Relaxed structures: K

Films of K with (111) faces were cut to different thicknesses. Each has the bulk's composition, and bare surfaces. The in-plane lattice was held at the bulk's, and all atoms relaxed.

The (111) surface of K (Im-3m), 10.6 Å film, relaxed in PBE (GPAW):
7
Lattice="7.4066 0 0 -3.7033 6.4143 0 0 0 22.0784" pbc="T T F"
K 0 4.276 6.501
K 3.703 2.138 8.172
K 0 0 9.277
K 0 4.276 11.039
K 3.703 2.138 12.801
K 0 0 13.907
K 0 4.276 15.577

The (111) surface of K (Im-3m), 13.6 Å film, relaxed in PBE (GPAW):
9
Lattice="7.4066 0 0 -3.7033 6.4143 0 0 0 25.1045" pbc="T T F"
K 0 4.276 6.674
K 3.703 2.138 8.102
K 0 0 9.301
K 0 4.276 11.142
K 3.703 2.138 12.552
K 0 0 13.963
K 0 4.276 15.804
K 3.703 2.138 17.002
K 0 0 18.43

The (111) surface of K (Im-3m), 16.6 Å film, relaxed in PBE (GPAW):
11
Lattice="7.4066 0 0 -3.7033 6.4143 0 0 0 28.1307" pbc="T T F"
K 0 4.276 6.631
K 3.703 2.138 8.113
K 0 0 9.376
K 0 4.276 11.069
K 3.703 2.138 12.559
K 0 0 14.065
K 0 4.276 15.571
K 3.703 2.138 17.062
K 0 0 18.755
K 0 4.276 20.018
K 3.703 2.138 21.499
